Relaxed structures: ZrTaSn2Se8

In ZrTaSn2Se8, every Se atom was replaced by S or Te. Each began in the structure of ZrTaSn2Se8, and the atoms and the lattice relaxed within its symmetry.

ZrTaSn2Se8 (P2/m), relaxed in rev-vdW-DF2 (VASP):
{"group": "P2/m", "cell": {"a": 9.086, "b": 3.726, "c": 9.13, "beta": 96.15}, "sites": [["Se", "2m", 0.0301, 0, 0.721], ["Se", "2m", 0.4747, 0, 0.7952], ["Se", "2n", 0.202, 0.5, 0.0515], ["Se", "2n", 0.2858, 0.5, 0.4499], ["Sn", "2n", 0.2572, 0.5, 0.7482], ["Ta", "1a", 0, 0, 0], ["Zr", "1g", 0.5, 0, 0.5]]}

ZrTaSn2S8 (P2/m), relaxed in rev-vdW-DF2 (VASP):
{"group": "P2/m", "cell": {"a": 8.666, "b": 3.588, "c": 8.72, "beta": 96.37}, "sites": [["S", "2m", 0.0356, 0, 0.7243], ["S", "2m", 0.4691, 0, 0.7939], ["S", "2n", 0.1994, 0.5, 0.0481], ["S", "2n", 0.2885, 0.5, 0.4561], ["Sn", "2n", 0.2571, 0.5, 0.7509], ["Ta", "1a", 0, 0, 0], ["Zr", "1g", 0.5, 0, 0.5]]}

ZrTaSn2Te8 (P2/m), relaxed in rev-vdW-DF2 (VASP):
{"group": "P2/m", "cell": {"a": 9.658, "b": 3.885, "c": 10.055, "beta": 98.46}, "sites": [["Sn", "2n", 0.2528, 0.5, 0.741], ["Ta", "1a", 0, 0, 0], ["Te", "2m", 0.2019, 0, 0.5157], ["Te", "2m", 0.2832, 0, 0.9761], ["Te", "2n", 0.0572, 0.5, 0.2026], ["Te", "2n", 0.4394, 0.5, 0.2847], ["Zr", "1g", 0.5, 0, 0.5]]}

ZrTaSn2S8 (P2/m), held on the lattice of ZrTaSn2Se8, relaxed in r2SCAN+D3(BJ) (VASP):
{"group": "P2/m", "cell": {"a": 9.094, "b": 3.721, "c": 9.141, "beta": 94.92}, "sites": [["S", "2m", 0.0489, 0, 0.7394], ["S", "2m", 0.4539, 0, 0.783], ["S", "2n", 0.1862, 0.5, 0.0377], ["S", "2n", 0.3017, 0.5, 0.4728], ["Sn", "2n", 0.2572, 0.5, 0.7538], ["Ta", "1a", 0, 0, 0], ["Zr", "1g", 0.5, 0, 0.5]]}

ZrTaSn2S8 (P2/m), held on the lattice of ZrTaSn2Se8, relaxed in rev-vdW-DF2 (VASP):
{"group": "P2/m", "cell": {"a": 9.084, "b": 3.726, "c": 9.132, "beta": 96.14}, "sites": [["S", "2m", 0.0446, 0, 0.7375], ["S", "2m", 0.4589, 0, 0.7838], ["S", "2n", 0.1869, 0.5, 0.0415], ["S", "2n", 0.3005, 0.5, 0.4678], ["Sn", "2n", 0.2576, 0.5, 0.7516], ["Ta", "1a", 0, 0, 0], ["Zr", "1g", 0.5, 0, 0.5]]}
